Crystal record: Lu3AsS2 (P-3m1)

Lu3AsS2 was built from Sc3AsS2 (P-3m1) by replacing Sc by Lu.

Structure relaxed by r2SCAN in a DFT program. Relaxed separately: PBEsol.

Computing times, on virtual CPUs of a shared Intel Xeon server
Method | k-points | One run
r2SCAN | 12×12×4 | 80 s on 1 CPU
PBEsol | 12×12×4 | 52 s on 1 CPU
r2SCAN+SOC | 12×12×4 | 2.9 min on 2 CPUs
HSE06 | 10×10×3 | 64 s on 6 CPUs
One run is the wall time to compute the 6-atom cell from scratch, at fixed geometry with those k-points, plus any analysis of its bands, orbitals and charges, which differs between methods.

The formation energy's elemental references include the S8 molecule. The plasma energy is the unscreened one, from the bands' slopes on the Fermi surface, which was sampled on a fine grid of its own, and not on the k-mesh. It is not the plasmon's energy, which is shifted by transitions between bands. Among metals that have been measured, Drude fits to optical data mostly come within 10% of such values for simple and noble metals. They are up to about 40% lower for transition metals and their compounds, and lower still for strongly correlated ones. The mean over directions is a root mean square. The resistivity is only the part that phonons cause in a perfect, ordered crystal, by the Boltzmann equation with harmonic phonons and no thermal expansion. In tests, half of 74 compounds measured 1.1 to 2 times r2SCAN's value, or 1.2 to 2.1 times PBEsol's, in part from their defects. A quarter measured more, carbides often several times as much, and a few about a third less than was computed. The mean over directions is the inverse of the mean conductivity, and is near a polycrystal's value.

The crystal is trigonal (P-3m1). Its primitive cell in POSCAR format:
Lu3AsS2
1.0
3.8824 0 0
-1.9412 3.3623 0
0 0 9.4078
S Lu As
2 3 1
Direct
0.3333 0.6667 0.839
0.6667 0.3333 0.161
0 0 0
0.3333 0.6667 0.3284
0.6667 0.3333 0.6716
0 0 0.5

At 0 K, r2SCAN finds no imaginary vibration in a supercell of 192 atoms.

Property | Method and value
Formation energy (eV/atom) | r2SCAN gives −1.987, PBEsol gives −1.813
Volume per atom (Å³) | r2SCAN gives 20.47, PBEsol gives 19.82
Resistivity from phonons at 300 K (mean over directions), in μΩ cm | r2SCAN gives 26.2, PBEsol gives 22.9
Drude plasma energy (mean over directions), in eV | r2SCAN gives 5.25, PBEsol gives 5.23

It has no band gap in r2SCAN, and the states at the Fermi level are mainly Lu d. It has none in HSE06 either.